Relaxed structures: Ge2HfZrO6

In Ge2HfZrO6, every Hf atom was replaced by Ti or Sn. Each began in the structure of Ge2HfZrO6, and the atoms and the lattice relaxed within its symmetry.

Ge2HfZrO6 (Pm), relaxed in HSE06 (VASP):
{"group": "Pm", "cell": {"a": 4.132, "b": 5.78, "c": 5.912, "beta": 91.77}, "sites": [["Ge", "1a", 0.3803, 0, 0.6151], ["Ge", "1b", 0.3862, 0.5, 0.1184], ["Hf", "1b", 0.9918, 0.5, 0.5093], ["O", "1a", 0.5085, 0, 0.9386], ["O", "1b", 0.512, 0.5, 0.4417], ["O", "2c", 0.0589, 0.2264, 0.7133], ["O", "2c", 0.0606, 0.2759, 0.2168], ["Zr", "1a", 0.9878, 0, 0.0111]]}

Ge2HfZrO6 (Pm), relaxed in PBEsol (VASP):
{"group": "Pm", "cell": {"a": 4.12, "b": 5.781, "c": 5.878, "beta": 91.32}, "sites": [["Ge", "1a", 0.3843, 0, 0.6109], ["Ge", "1b", 0.3908, 0.5, 0.1139], ["Hf", "1b", 0.9913, 0.5, 0.51], ["O", "1a", 0.5073, 0, 0.9397], ["O", "1b", 0.511, 0.5, 0.4431], ["O", "2c", 0.0574, 0.2266, 0.7146], ["O", "2c", 0.0596, 0.2759, 0.2178], ["Zr", "1a", 0.9868, 0, 0.012]]}

Ge2HfZrO6 (Pm), relaxed in r2SCAN (VASP):
{"group": "Pm", "cell": {"a": 4.135, "b": 5.797, "c": 5.9, "beta": 91.39}, "sites": [["Ge", "1a", 0.3814, 0, 0.6136], ["Ge", "1b", 0.3879, 0.5, 0.1171], ["Hf", "1b", 0.9906, 0.5, 0.5106], ["O", "1a", 0.5074, 0, 0.938], ["O", "1b", 0.5121, 0.5, 0.4418], ["O", "2c", 0.0589, 0.2263, 0.7131], ["O", "2c", 0.0613, 0.2766, 0.2172], ["Zr", "1a", 0.986, 0, 0.0127]]}

Ge2HfZrO6 (Pm), relaxed in MS1 (VASP):
{"group": "Pm", "cell": {"a": 4.153, "b": 5.771, "c": 5.959, "beta": 91.71}, "sites": [["Ge", "1a", 0.3862, 0, 0.619], ["Ge", "1b", 0.3874, 0.5, 0.1202], ["Hf", "1b", 0.9895, 0.5, 0.5086], ["O", "1a", 0.5083, 0, 0.9396], ["O", "1b", 0.5123, 0.5, 0.4414], ["O", "2c", 0.0589, 0.2277, 0.7115], ["O", "2c", 0.0592, 0.2752, 0.2157], ["Zr", "1a", 0.9856, 0, 0.0113]]}

Ge2ZrTiO6 (Pm), relaxed in PBEsol (VASP):
{"group": "Pm", "cell": {"a": 4.119, "b": 5.599, "c": 5.714, "beta": 91.6}, "sites": [["Ge", "1a", 0.3799, 0, 0.5941], ["Ge", "1b", 0.3978, 0.5, 0.1209], ["O", "1a", 0.5006, 0, 0.9364], ["O", "1b", 0.5384, 0.5, 0.4564], ["O", "2c", 0.0527, 0.2361, 0.7052], ["O", "2c", 0.0646, 0.2758, 0.2291], ["Ti", "1b", 0.9741, 0.5, 0.5094], ["Zr", "1a", 0.9803, 0, 0.0085]]}

Ge2ZrTiO6 (Pm), relaxed in r2SCAN (VASP):
{"group": "Pm", "cell": {"a": 4.138, "b": 5.622, "c": 5.744, "beta": 91.72}, "sites": [["Ge", "1a", 0.3774, 0, 0.5988], ["Ge", "1b", 0.3942, 0.5, 0.1238], ["O", "1a", 0.5006, 0, 0.935], ["O", "1b", 0.54, 0.5, 0.4541], ["O", "2c", 0.0539, 0.2356, 0.7041], ["O", "2c", 0.0662, 0.2766, 0.2277], ["Ti", "1b", 0.9741, 0.5, 0.5095], ["Zr", "1a", 0.9792, 0, 0.0096]]}

Ge2ZrTiO6 (Pm), relaxed in MS1 (VASP):
{"group": "Pm", "cell": {"a": 4.159, "b": 5.632, "c": 5.784, "beta": 92.46}, "sites": [["Ge", "1a", 0.3741, 0, 0.6044], ["Ge", "1b", 0.3919, 0.5, 0.1238], ["O", "1a", 0.5028, 0, 0.9391], ["O", "1b", 0.5414, 0.5, 0.4513], ["O", "2c", 0.0541, 0.2368, 0.7042], ["O", "2c", 0.0644, 0.276, 0.2264], ["Ti", "1b", 0.9791, 0.5, 0.5052], ["Zr", "1a", 0.9795, 0, 0.0094]]}

Ge2ZrSnO6 (Pm), relaxed in HSE06 (VASP):
{"group": "Pm", "cell": {"a": 4.127, "b": 5.743, "c": 5.903, "beta": 92.08}, "sites": [["Ge", "1a", 0.3783, 0, 0.6128], ["Ge", "1b", 0.3909, 0.5, 0.1174], ["O", "1a", 0.5056, 0, 0.9398], ["O", "1b", 0.5134, 0.5, 0.439], ["O", "2c", 0.0571, 0.2264, 0.7147], ["O", "2c", 0.0607, 0.2764, 0.2194], ["Sn", "1b", 0.9975, 0.5, 0.5069], ["Zr", "1a", 0.9844, 0, 0.0104]]}

Ge2ZrSnO6 (Pm), relaxed in PBEsol (VASP):
{"group": "Pm", "cell": {"a": 4.121, "b": 5.749, "c": 5.893, "beta": 91.82}, "sites": [["Ge", "1a", 0.3823, 0, 0.6101], ["Ge", "1b", 0.3941, 0.5, 0.1123], ["O", "1a", 0.5044, 0, 0.9412], ["O", "1b", 0.5127, 0.5, 0.4387], ["O", "2c", 0.0556, 0.2261, 0.7172], ["O", "2c", 0.0595, 0.2759, 0.2196], ["Sn", "1b", 0.9985, 0.5, 0.5076], ["Zr", "1a", 0.9835, 0, 0.0109]]}

Ge2ZrSnO6 (Pm), relaxed in r2SCAN (VASP):
{"group": "Pm", "cell": {"a": 4.13, "b": 5.765, "c": 5.901, "beta": 91.73}, "sites": [["Ge", "1a", 0.3796, 0, 0.6119], ["Ge", "1b", 0.3919, 0.5, 0.1155], ["O", "1a", 0.5044, 0, 0.9393], ["O", "1b", 0.5132, 0.5, 0.4387], ["O", "2c", 0.057, 0.226, 0.7152], ["O", "2c", 0.0611, 0.277, 0.2195], ["Sn", "1b", 0.9978, 0.5, 0.5077], ["Zr", "1a", 0.9825, 0, 0.0119]]}

Ge2ZrSnO6 (Pm), relaxed in MS1 (VASP):
{"group": "Pm", "cell": {"a": 4.163, "b": 5.763, "c": 5.928, "beta": 92.43}, "sites": [["Ge", "1a", 0.3714, 0, 0.6089], ["Ge", "1b", 0.3903, 0.5, 0.1205], ["O", "1a", 0.5095, 0, 0.9389], ["O", "1b", 0.5135, 0.5, 0.4413], ["O", "2c", 0.0584, 0.2264, 0.715], ["O", "2c", 0.0613, 0.2756, 0.2203], ["Sn", "1b", 0.9992, 0.5, 0.5052], ["Zr", "1a", 0.9822, 0, 0.0091]]}

Ge2ZrTiO6 (Pm), held on the lattice of Ge2HfZrO6, relaxed in HSE06 (VASP):
{"group": "Pm", "cell": {"a": 4.132, "b": 5.78, "c": 5.911, "beta": 91.77}, "sites": [["Ge", "1a", 0.3704, 0, 0.6045], ["Ge", "1b", 0.387, 0.5, 0.1287], ["O", "1a", 0.5021, 0, 0.9328], ["O", "1b", 0.5468, 0.5, 0.4517], ["O", "2c", 0.0515, 0.238, 0.7007], ["O", "2c", 0.0655, 0.275, 0.2238], ["Ti", "1b", 0.9757, 0.5, 0.5141], ["Zr", "1a", 0.9897, 0, 0.0135]]}

Ge2ZrTiO6 (Pm), held on the lattice of Ge2HfZrO6, relaxed in PBEsol (VASP):
{"group": "Pm", "cell": {"a": 4.12, "b": 5.781, "c": 5.878, "beta": 91.32}, "sites": [["Ge", "1a", 0.3735, 0, 0.5997], ["Ge", "1b", 0.3925, 0.5, 0.1267], ["O", "1a", 0.5026, 0, 0.933], ["O", "1b", 0.5416, 0.5, 0.4532], ["O", "2c", 0.0508, 0.2376, 0.7021], ["O", "2c", 0.0632, 0.2746, 0.2253], ["Ti", "1b", 0.9779, 0.5, 0.5138], ["Zr", "1a", 0.9895, 0, 0.0131]]}

Ge2ZrTiO6 (Pm), held on the lattice of Ge2HfZrO6, relaxed in r2SCAN (VASP):
{"group": "Pm", "cell": {"a": 4.135, "b": 5.797, "c": 5.9, "beta": 91.39}, "sites": [["Ge", "1a", 0.372, 0, 0.6038], ["Ge", "1b", 0.3893, 0.5, 0.1283], ["O", "1a", 0.5018, 0, 0.932], ["O", "1b", 0.5424, 0.5, 0.4509], ["O", "2c", 0.0523, 0.237, 0.7012], ["O", "2c", 0.0651, 0.2756, 0.2242], ["Ti", "1b", 0.9775, 0.5, 0.514], ["Zr", "1a", 0.9879, 0, 0.0146]]}
